Relaxed structures: BeTiB

Films of BeTiB with (11-20) faces were cut to different thicknesses. Each has the bulk's composition, and bare surfaces. Indices refer to the conventional cell of the ordered crystal (P-6m2). The in-plane lattice was held at the bulk's, and all atoms relaxed.

BeTiB (P-6m2), relaxed in PBE (Quantum ESPRESSO):
{"group": "P-6m2", "cell": {"a": 3.275, "c": 3.152}, "sites": [["B", "1d", "1/3", "2/3", 0.5], ["Be", "1b", 0, 0, 0.5], ["Ti", "1e", "2/3", "1/3", 0]]}

The (11-20) surface of BeTiB (P-6m2), 4.9 Å film, relaxed in PBE (Quantum ESPRESSO):
9
Lattice="5.6733 0 0 0 3.1521 0 0 0 16.2752" pbc="T T F"
Ti 3.038 0 6.543
Be 0.864 1.576 6.455
B 4.663 1.576 6.607
Ti 5.634 0 8.138
B 1.873 1.576 8.138
Be 3.729 1.576 8.138
Ti 3.038 0 9.733
B 4.663 1.576 9.668
Be 0.864 1.576 9.82

The (11-20) surface of BeTiB (P-6m2), 6.6 Å film, relaxed in PBE (Quantum ESPRESSO):
12
Lattice="5.6733 0 0 0 3.1521 0 0 0 17.9128" pbc="T T F"
Be 0.849 1.576 6.385
Ti 3.026 0 6.641
B 4.655 1.576 6.697
B 1.906 1.576 8.005
Ti 5.661 0 8.06
Be 3.759 1.576 8.293
Be 0.922 1.576 9.62
Ti 2.824 0 9.852
B 4.743 1.576 9.908
B 1.819 1.576 11.216
Ti 0.19 0 11.272
Be 3.686 1.576 11.528

The (11-20) surface of BeTiB (P-6m2), 8.2 Å film, relaxed in PBE (Quantum ESPRESSO):
15
Lattice="5.6733 0 0 0 3.1521 0 0 0 19.5504" pbc="T T F"
Be 0.855 1.576 6.417
Ti 3.041 0 6.582
B 4.659 1.576 6.649
Ti 5.664 0 8.133
B 1.886 1.576 8.073
Be 3.757 1.576 8.224
Ti 2.814 0 9.775
Be 0.938 1.576 9.775
B 4.748 1.576 9.775
Be 3.757 1.576 11.327
Ti 5.664 0 11.418
B 1.886 1.576 11.477
B 4.659 1.576 12.901
Ti 3.041 0 12.968
Be 0.855 1.576 13.133

The (11-20) surface of BeTiB (P-6m2), 9.8 Å film, relaxed in PBE (Quantum ESPRESSO):
18
Lattice="5.6733 0 0 0 3.1521 0 0 0 21.1879" pbc="T T F"
Be 0.86 1.576 6.399
Ti 3.046 0 6.568
B 4.66 1.576 6.664
B 1.887 1.576 8.05
Ti 5.664 0 8.12
Be 3.753 1.576 8.238
Be 0.942 1.576 9.732
Ti 2.825 0 9.8
B 4.73 1.576 9.818
Ti 5.661 0 11.388
B 1.893 1.576 11.37
Be 3.778 1.576 11.456
Be 0.917 1.576 12.95
Ti 2.827 0 13.068
B 4.724 1.576 13.138
B 1.823 1.576 14.524
Ti 0.21 0 14.62
Be 3.696 1.576 14.789
